Relaxed structures: Cu2ZrAs2

In Cu2ZrAs2, every As atom was replaced by P or Bi. Each began in the structure of Cu2ZrAs2, and the atoms and the lattice relaxed within its symmetry.

Cu2ZrAs2 (P-3m1), relaxed in WC (Quantum ESPRESSO):
{"group": "P-3m1", "cell": {"a": 3.934, "c": 6.27}, "sites": [["As", "2d", "1/3", "2/3", 0.7504], ["Cu", "2d", "1/3", "2/3", 0.3558], ["Zr", "1a", 0, 0, 0]]}

Cu2ZrAs2 (P-3m1), relaxed in SOGGA11 (VASP):
{"group": "P-3m1", "cell": {"a": 3.99, "c": 6.495}, "sites": [["As", "2d", "1/3", "2/3", 0.7586], ["Cu", "2d", "1/3", "2/3", 0.3699], ["Zr", "1a", 0, 0, 0]]}

Cu2ZrAs2 (P-3m1), relaxed in HSE12 (our DFT code):
{"group": "P-3m1", "cell": {"a": 3.95, "c": 6.376}, "sites": [["As", "2d", "1/3", "2/3", 0.757], ["Cu", "2d", "1/3", "2/3", 0.3651], ["Zr", "1a", 0, 0, 0]]}

Cu2ZrAs2 (P-3m1), relaxed in LDA (CP2K):
{"group": "P-3m1", "cell": {"a": 3.9, "c": 6.219}, "sites": [["As", "2d", "1/3", "2/3", 0.7512], ["Cu", "2d", "1/3", "2/3", 0.3571], ["Zr", "1a", 0, 0, 0]]}

Cu2ZrP2 (P-3m1), relaxed in WC (Quantum ESPRESSO):
{"group": "P-3m1", "cell": {"a": 3.778, "c": 6.096}, "sites": [["Cu", "2d", "1/3", "2/3", 0.3579], ["P", "2d", "1/3", "2/3", 0.7472], ["Zr", "1a", 0, 0, 0]]}

Cu2ZrP2 (P-3m1), relaxed in SOGGA11 (VASP):
{"group": "P-3m1", "cell": {"a": 3.865, "c": 6.302}, "sites": [["Cu", "2d", "1/3", "2/3", 0.3671], ["P", "2d", "1/3", "2/3", 0.7568], ["Zr", "1a", 0, 0, 0]]}

Cu2ZrP2 (P-3m1), relaxed in LAK (VASP):
{"group": "P-3m1", "cell": {"a": 3.844, "c": 6.234}, "sites": [["Cu", "2d", "1/3", "2/3", 0.3644], ["P", "2d", "1/3", "2/3", 0.7509], ["Zr", "1a", 0, 0, 0]]}

Cu2ZrP2 (P-3m1), relaxed in HSE06 (our DFT code):
{"group": "P-3m1", "cell": {"a": 3.811, "c": 6.172}, "sites": [["Cu", "2d", "1/3", "2/3", 0.3626], ["P", "2d", "1/3", "2/3", 0.753], ["Zr", "1a", 0, 0, 0]]}

Cu2ZrP2 (P-3m1), relaxed in HSE12 (our DFT code):
{"group": "P-3m1", "cell": {"a": 3.811, "c": 6.173}, "sites": [["Cu", "2d", "1/3", "2/3", 0.3634], ["P", "2d", "1/3", "2/3", 0.7541], ["Zr", "1a", 0, 0, 0]]}

Cu2ZrBi2 (P-3m1), unstable to distortion according to a learned potential, relaxed in r2SCAN (our DFT code):
{"group": "P-3m1", "cell": {"a": 4.376, "c": 7.252}, "sites": [["Bi", "2d", "1/3", "2/3", 0.7188], ["Cu", "2d", "1/3", "2/3", 0.1412], ["Zr", "1a", 0, 0, 0]]}

Cu2ZrBi2 (P-3m1), unstable to distortion according to a learned potential, relaxed in WC (Quantum ESPRESSO):
{"group": "P-3m1", "cell": {"a": 4.337, "c": 6.938}, "sites": [["Bi", "2d", "1/3", "2/3", 0.7047], ["Cu", "2d", "1/3", "2/3", 0.1496], ["Zr", "1a", 0, 0, 0]]}

Cu2ZrBi2 (P-3m1), unstable to distortion according to a learned potential, relaxed in SOGGA11 (VASP) (doubtful: it relaxed to a cell whose proportions differ from the given one's by over 8%):
{"group": "P-3m1", "cell": {"a": 4.469, "c": 6.613}, "sites": [["Bi", "2d", "1/3", "2/3", 0.6964], ["Cu", "2d", "1/3", "2/3", 0.1991], ["Zr", "1a", 0, 0, 0]]}

Cu2ZrBi2 (P-3m1), unstable to distortion according to a learned potential, relaxed in LAK (VASP):
{"group": "P-3m1", "cell": {"a": 4.468, "c": 7.598}, "sites": [["Bi", "2d", "1/3", "2/3", 0.7263], ["Cu", "2d", "1/3", "2/3", 0.1341], ["Zr", "1a", 0, 0, 0]]}

Cu2ZrBi2 (P-3m1), unstable to distortion according to a learned potential, relaxed in HSE06 (our DFT code):
{"group": "P-3m1", "cell": {"a": 4.411, "c": 7.123}, "sites": [["Bi", "2d", "1/3", "2/3", 0.7205], ["Cu", "2d", "1/3", "2/3", 0.1496], ["Zr", "1a", 0, 0, 0]]}

Cu2ZrBi2 (P-3m1), unstable to distortion according to a learned potential, relaxed in HSE12 (our DFT code):
{"group": "P-3m1", "cell": {"a": 4.408, "c": 7.114}, "sites": [["Bi", "2d", "1/3", "2/3", 0.7213], ["Cu", "2d", "1/3", "2/3", 0.1509], ["Zr", "1a", 0, 0, 0]]}

Cu2ZrBi2 (P-3m1), unstable to distortion according to a learned potential, relaxed in LDA (CP2K):
{"group": "P-3m1", "cell": {"a": 4.306, "c": 6.955}, "sites": [["Bi", "2d", "1/3", "2/3", 0.7089], ["Cu", "2d", "1/3", "2/3", 0.1452], ["Zr", "1a", 0, 0, 0]]}

Cu2ZrP2 (P-3m1), held on the lattice of Cu2ZrAs2, relaxed in r2SCAN (our DFT code):
{"group": "P-3m1", "cell": {"a": 3.946, "c": 6.35}, "sites": [["Cu", "2d", "1/3", "2/3", 0.3583], ["P", "2d", "1/3", "2/3", 0.7497], ["Zr", "1a", 0, 0, 0]]}

Cu2ZrP2 (P-3m1), held on the lattice of Cu2ZrAs2, relaxed in PBEsol (our DFT code):
{"group": "P-3m1", "cell": {"a": 3.923, "c": 6.256}, "sites": [["Cu", "2d", "1/3", "2/3", 0.3536], ["P", "2d", "1/3", "2/3", 0.7475], ["Zr", "1a", 0, 0, 0]]}

Cu2ZrP2 (P-3m1), held on the lattice of Cu2ZrAs2, relaxed in WC (Quantum ESPRESSO):
{"group": "P-3m1", "cell": {"a": 3.934, "c": 6.27}, "sites": [["Cu", "2d", "1/3", "2/3", 0.3528], ["P", "2d", "1/3", "2/3", 0.7476], ["Zr", "1a", 0, 0, 0]]}

Cu2ZrP2 (P-3m1), held on the lattice of Cu2ZrAs2, relaxed in SOGGA11 (VASP):
{"group": "P-3m1", "cell": {"a": 3.99, "c": 6.495}, "sites": [["Cu", "2d", "1/3", "2/3", 0.3663], ["P", "2d", "1/3", "2/3", 0.7574], ["Zr", "1a", 0, 0, 0]]}

Cu2ZrP2 (P-3m1), held on the lattice of Cu2ZrAs2, relaxed in LAK (VASP):
{"group": "P-3m1", "cell": {"a": 3.992, "c": 6.447}, "sites": [["Cu", "2d", "1/3", "2/3", 0.3585], ["P", "2d", "1/3", "2/3", 0.7531], ["Zr", "1a", 0, 0, 0]]}

Cu2ZrP2 (P-3m1), held on the lattice of Cu2ZrAs2, relaxed in HSE06 (our DFT code):
{"group": "P-3m1", "cell": {"a": 3.953, "c": 6.372}, "sites": [["Cu", "2d", "1/3", "2/3", 0.3603], ["P", "2d", "1/3", "2/3", 0.7564], ["Zr", "1a", 0, 0, 0]]}

Cu2ZrP2 (P-3m1), held on the lattice of Cu2ZrAs2, relaxed in HSE12 (our DFT code):
{"group": "P-3m1", "cell": {"a": 3.951, "c": 6.376}, "sites": [["Cu", "2d", "1/3", "2/3", 0.3621], ["P", "2d", "1/3", "2/3", 0.7582], ["Zr", "1a", 0, 0, 0]]}

Cu2ZrP2 (P-3m1), held on the lattice of Cu2ZrAs2, relaxed in LDA (CP2K):
{"group": "P-3m1", "cell": {"a": 3.9, "c": 6.219}, "sites": [["Cu", "2d", "1/3", "2/3", 0.3527], ["P", "2d", "1/3", "2/3", 0.7476], ["Zr", "1a", 0, 0, 0]]}
